Relaxed structures: In2Ga2AlP5

Films of In2Ga2AlP5 with (11-20) faces were cut to different thicknesses. Each has the bulk's composition, and bare surfaces. Indices refer to the conventional cell of the ordered crystal (R3m). The in-plane lattice was held at the bulk's, and all atoms relaxed.

In2Ga2AlP5 (R3m), relaxed in PBE (VASP):
{"group": "R3m", "cell": {"a": 4.019, "c": 49.375}, "sites": [["Al", "3a", 0, 0, 0.6031], ["Ga", "3a", 0, 0, 0.3968], ["Ga", "3a", 0, 0, 0], ["In", "3a", 0, 0, 0.2028], ["In", "3a", 0, 0, 0.7979], ["P", "3a", 0, 0, 0.0483], ["P", "3a", 0, 0, 0.255], ["P", "3a", 0, 0, 0.445], ["P", "3a", 0, 0, 0.6514], ["P", "3a", 0, 0, 0.8497]]}

The (11-20) surface of In2Ga2AlP5 (R3m), 4.0 Å film, relaxed in PBE (VASP):
20
Lattice="16.6212 0 0 -0.9718 6.8929 0 0 0 15.0095" pbc="T T F"
P 8.618 2.595 6.116
P 4.588 6.527 6.161
P 15.546 1.246 6.425
P 1.809 3.865 6.413
P 11.735 5.495 6.388
In 6.388 1.84 7.1
In 9.462 4.717 7.227
Ga 2.54 5.972 7.163
Al 13.461 0.633 7.294
Ga -0.299 3.297 7.261
Al 12.975 4.079 7.716
Ga -0.785 6.743 7.749
In 9.948 1.271 7.783
Ga 3.026 2.526 7.847
In 5.902 5.287 7.909
P 2.295 0.418 8.596
P 12.221 2.049 8.621
P 15.06 4.692 8.585
P 5.074 3.081 8.848
P 8.132 6.042 8.894

The (11-20) surface of In2Ga2AlP5 (R3m), 6.0 Å film, relaxed in PBE (VASP):
30
Lattice="16.6212 0 0 -0.9718 6.8929 0 0 0 17.019" pbc="T T F"
P 8.829 2.378 6.138
P 4.652 6.425 6.159
P 15.708 1.073 6.388
P 1.898 3.768 6.38
P 11.97 5.28 6.39
In 6.389 1.891 6.694
In 9.514 4.733 6.749
Ga -0.325 3.283 6.938
Ga 2.47 5.999 6.894
Al 13.494 0.591 6.966
Ga 16.501 0.146 8.51
P 2.277 0.45 8.51
In 9.672 1.605 8.51
P 12.278 1.953 8.51
Ga 2.68 2.863 8.51
P 5.072 3.145 8.51
Al 12.701 4.371 8.51
P 15.089 4.637 8.51
In 5.545 5.658 8.51
P 8.125 5.999 8.51
Al 13.494 0.591 10.053
Ga -0.325 3.283 10.081
Ga 2.47 5.999 10.125
In 6.389 1.891 10.325
In 9.514 4.733 10.27
P 15.708 1.073 10.631
P 1.898 3.768 10.639
P 11.97 5.28 10.629
P 8.829 2.378 10.881
P 4.652 6.425 10.86

The (11-20) surface of In2Ga2AlP5 (R3m), 8.0 Å film, relaxed in PBE (VASP):
40
Lattice="16.6212 0 0 -0.9718 6.8929 0 0 0 19.0285" pbc="T T F"
P 8.825 2.385 6.041
P 4.625 6.427 6.085
P 15.717 1.073 6.438
P 1.881 3.771 6.423
P 11.997 5.277 6.41
In 6.426 1.841 6.744
In 9.565 4.673 6.837
Ga 2.503 5.979 6.989
Al 13.541 0.55 7.114
Ga -0.304 3.255 7.086
In 9.736 1.524 8.303
In 5.647 5.575 8.3
Ga 16.575 0.083 8.441
Ga 2.755 2.801 8.431
Al 12.741 4.302 8.443
P 5.125 3.096 8.528
P 8.189 5.947 8.534
P 2.329 0.411 8.573
P 12.3 1.913 8.575
P 15.117 4.601 8.594
P 15.603 1.154 10.435
P 8.675 2.5 10.495
P 1.843 3.857 10.455
P 11.814 5.359 10.453
P 4.639 6.543 10.501
Al 13.227 0.856 10.585
Ga 16.089 3.53 10.587
Ga 2.27 6.248 10.597
In 6.133 2.128 10.728
In 9.25 4.97 10.725
Al 13.055 3.996 11.914
Ga -0.79 6.701 11.942
Ga 2.989 2.533 12.039
In 10.051 1.226 12.192
In 5.94 5.287 12.284
P 2.367 0.325 12.605
P 12.482 1.831 12.619
P 15.231 4.52 12.591
P 5.111 2.98 12.943
P 8.339 5.831 12.987
